Relaxed structures: NbMo2Se6

One point defect at a time was put into a sheet of NbMo2Se6: Se vacancy (next to 3 Mo); Se vacancy (next to 1 Mo and 2 Nb); Nb-on-Mo antisite (site 2 of 2). The perfect cell has 27 atoms. Its lattice was held, and the atoms relaxed.

A sheet of NbMo2Se6, spin-polarized, relaxed in r2SCAN:
27
Lattice="-7.6454 -6.6317 0 9.5605 -3.3209 0 0 0 16.3998" pbc="T T F"
Se -0.687 -7.013 6.515
Se -3.806 -5.893 6.533
Se 5.116 -5.896 6.533
Se -1.326 -3.695 6.515
Se 7.597 -3.699 6.515
Se 4.477 -2.579 6.533
Se 2.591 -8.102 6.569
Se 1.953 -4.785 6.569
Se 1.314 -1.467 6.569
Nb 0.592 -8.487 8.197
Mo -2.589 -7.379 8.197
Mo 3.274 -6.251 8.197
Mo -5.648 -6.247 8.197
Nb -0.047 -5.17 8.197
Mo -3.227 -4.061 8.197
Mo 5.695 -4.065 8.197
Mo 2.636 -2.933 8.197
Nb -0.685 -1.852 8.197
Se 2.591 -8.102 9.826
Se 1.953 -4.785 9.826
Se 1.314 -1.467 9.826
Se -0.687 -7.013 9.88
Se -3.806 -5.893 9.862
Se 5.116 -5.896 9.862
Se -1.326 -3.695 9.88
Se 7.597 -3.699 9.88
Se 4.477 -2.579 9.862

A sheet of NbMo2Se6, spin-polarized, relaxed in PBEsol:
27
Lattice="-7.5315 -6.5213 0 9.4137 -3.2607 0 0 0 16.3998" pbc="T T F"
Se 2.549 -7.963 6.548
Se -0.674 -6.892 6.507
Se -3.755 -5.795 6.54
Se 5.032 -5.795 6.54
Se 1.921 -4.702 6.548
Se -1.301 -3.632 6.507
Se 7.485 -3.632 6.507
Se 4.404 -2.534 6.54
Se 1.294 -1.442 6.548
Nb 0.599 -8.338 8.197
Mo -2.537 -7.251 8.197
Mo -5.603 -6.15 8.197
Mo 3.184 -6.15 8.197
Nb -0.029 -5.078 8.197
Mo -3.164 -3.99 8.197
Mo 5.622 -3.99 8.197
Mo 2.556 -2.89 8.197
Nb -0.656 -1.817 8.197
Se 2.549 -7.963 9.847
Se 1.921 -4.702 9.847
Se 1.294 -1.442 9.847
Se -0.674 -6.892 9.887
Se -3.755 -5.795 9.855
Se 5.032 -5.795 9.855
Se -1.301 -3.632 9.887
Se 7.485 -3.632 9.887
Se 4.404 -2.534 9.855

A neutral Se vacancy (next to 3 Mo) in a sheet of NbMo2Se6, 27-atom cell, spin-polarized, relaxed in r2SCAN:
26
Lattice="-7.6454 -6.6317 0 9.5605 -3.3209 0 0 0 16.3998" pbc="T T F"
Se -0.695 -7 6.499
Se -3.8 -5.892 6.545
Se 5.122 -5.895 6.545
Se 7.594 -3.714 6.499
Se 4.485 -2.577 6.48
Se 2.594 -8.102 6.56
Se 1.953 -4.739 6.592
Se -1.294 -3.689 6.596
Se 1.332 -1.51 6.592
Mo -2.597 -7.424 8.14
Mo 5.67 -4.026 8.14
Nb 0.596 -8.486 8.188
Mo -5.689 -6.269 8.193
Mo 3.228 -6.246 8.193
Mo -3.214 -4.059 8.224
Mo 2.726 -2.916 8.214
Nb -0.031 -5.225 8.251
Nb -0.691 -1.795 8.251
Se 2.584 -8.104 9.831
Se -3.813 -5.963 9.823
Se 5.084 -5.833 9.823
Se 2.017 -4.723 9.833
Se 1.397 -1.501 9.833
Se -0.758 -7.098 9.872
Se -1.314 -3.693 9.886
Se 7.499 -3.647 9.872

A neutral Se vacancy (next to 3 Mo) in a sheet of NbMo2Se6, 27-atom cell, spin-polarized, relaxed in PBEsol:
26
Lattice="-7.5315 -6.5213 0 9.4137 -3.2607 0 0 0 16.3998" pbc="T T F"
Se 2.547 -7.963 6.544
Se -0.684 -6.888 6.484
Se -3.742 -5.796 6.533
Se 5.043 -5.789 6.533
Se 7.477 -3.64 6.484
Se 4.412 -2.532 6.476
Se 1.918 -4.664 6.575
Se -1.282 -3.628 6.587
Se 1.305 -1.478 6.575
Mo -2.551 -7.294 8.146
Mo 5.593 -3.955 8.146
Nb 0.611 -8.336 8.195
Mo -5.603 -6.163 8.193
Mo 3.178 -6.138 8.193
Nb -0.031 -5.152 8.248
Mo -3.179 -3.993 8.225
Mo 2.657 -2.87 8.203
Nb -0.686 -1.748 8.248
Se -3.753 -5.864 9.839
Se 5.008 -5.729 9.839
Se 1.984 -4.645 9.839
Se 1.373 -1.472 9.839
Se 2.541 -7.964 9.855
Se -0.745 -6.977 9.896
Se -1.3 -3.631 9.884
Se 7.387 -3.58 9.896

A neutral Se vacancy (next to 1 Mo and 2 Nb) in a sheet of NbMo2Se6, 27-atom cell, spin-polarized, relaxed in r2SCAN:
26
Lattice="-7.6454 -6.6317 0 9.5605 -3.3209 0 0 0 16.3998" pbc="T T F"
Se 7.617 -3.695 6.377
Se -0.645 -7.03 6.547
Se 5.1 -5.889 6.522
Se -1.293 -3.664 6.547
Se 4.465 -2.591 6.522
Se 2.555 -8.088 6.585
Se -3.835 -5.898 6.576
Se 1.936 -4.788 6.625
Se 1.286 -1.493 6.585
Mo 5.782 -4.048 8.104
Nb 0.581 -8.627 8.197
Mo -2.558 -7.4 8.19
Mo -5.743 -6.266 8.205
Mo 3.269 -6.25 8.236
Mo -3.206 -4.03 8.19
Mo 2.631 -2.936 8.236
Nb -0.747 -1.726 8.197
Nb -0.07 -5.174 8.26
Se 2.54 -8.125 9.836
Se -3.823 -5.896 9.825
Se 5.204 -5.824 9.826
Se 4.586 -2.614 9.826
Se 1.259 -1.465 9.836
Se -0.661 -7.109 9.87
Se 1.96 -4.783 9.856
Se -1.337 -3.596 9.87

A neutral Se vacancy (next to 1 Mo and 2 Nb) in a sheet of NbMo2Se6, 27-atom cell, spin-polarized, relaxed in PBEsol:
26
Lattice="-7.5315 -6.5213 0 9.4137 -3.2607 0 0 0 16.3998" pbc="T T F"
Se 7.498 -3.629 6.378
Se -0.636 -6.905 6.536
Se 5.009 -5.789 6.516
Se -1.271 -3.606 6.536
Se 4.385 -2.548 6.516
Se 2.513 -7.949 6.57
Se -3.771 -5.798 6.564
Se 1.91 -4.705 6.615
Se 1.265 -1.468 6.57
Mo 5.685 -3.978 8.104
Nb 0.58 -8.46 8.195
Mo -2.516 -7.28 8.186
Mo -5.65 -6.159 8.202
Mo 3.198 -6.148 8.239
Mo -3.155 -3.955 8.186
Mo 2.571 -2.887 8.239
Nb -0.718 -1.71 8.195
Nb -0.064 -5.084 8.274
Se 2.495 -7.993 9.85
Se -3.756 -5.795 9.83
Se 5.116 -5.723 9.832
Se 4.509 -2.57 9.832
Se 1.233 -1.434 9.85
Se -0.652 -6.994 9.88
Se 1.939 -4.699 9.871
Se -1.319 -3.53 9.88

A neutral Nb-on-Mo antisite (site 2 of 2) in a sheet of NbMo2Se6, 27-atom cell, spin-polarized, relaxed in r2SCAN:
27
Lattice="-7.6454 -6.6317 0 9.5605 -3.3209 0 0 0 16.3998" pbc="T T F"
Se -0.687 -7.011 6.521
Se -3.82 -5.896 6.51
Se 5.101 -5.947 6.528
Se -1.325 -3.698 6.521
Se 7.639 -3.691 6.519
Se 4.445 -2.538 6.528
Se 2.602 -8.104 6.551
Se 1.955 -4.784 6.558
Se 1.324 -1.462 6.551
Nb 0.646 -8.458 8.197
Mo -2.613 -7.327 8.197
Mo 3.232 -6.26 8.197
Mo -5.654 -6.249 8.197
Nb -0.029 -5.166 8.197
Mo -3.23 -4.119 8.197
Nb 5.668 -4.07 8.197
Mo 2.593 -2.94 8.197
Nb -0.624 -1.859 8.197
Se 2.602 -8.104 9.844
Se 1.955 -4.784 9.837
Se 1.324 -1.462 9.844
Se -0.687 -7.011 9.874
Se -3.82 -5.896 9.885
Se 5.101 -5.947 9.867
Se -1.325 -3.698 9.874
Se 7.639 -3.691 9.876
Se 4.445 -2.538 9.867

A neutral Nb-on-Mo antisite (site 2 of 2) in a sheet of NbMo2Se6, 27-atom cell, spin-polarized, relaxed in PBEsol:
27
Lattice="-7.5315 -6.5213 0 9.4137 -3.2607 0 0 0 16.3998" pbc="T T F"
Se 2.561 -7.971 6.52
Se -0.68 -6.893 6.518
Se -3.775 -5.798 6.498
Se 5.017 -5.848 6.53
Se 1.927 -4.701 6.543
Se -1.308 -3.634 6.518
Se 7.529 -3.623 6.522
Se 4.371 -2.49 6.53
Se 1.302 -1.43 6.52
Nb 0.667 -8.303 8.197
Mo -2.572 -7.191 8.197
Mo 3.154 -6.167 8.197
Mo -5.591 -6.148 8.197
Nb -0.025 -5.077 8.197
Mo -3.175 -4.059 8.197
Nb 5.596 -3.995 8.197
Mo 2.522 -2.885 8.197
Nb -0.58 -1.824 8.197
Se 2.561 -7.971 9.874
Se -0.68 -6.893 9.877
Se -3.775 -5.798 9.897
Se 5.017 -5.848 9.865
Se 1.927 -4.701 9.852
Se -1.308 -3.634 9.877
Se 7.529 -3.623 9.872
Se 4.371 -2.49 9.865
Se 1.302 -1.43 9.874
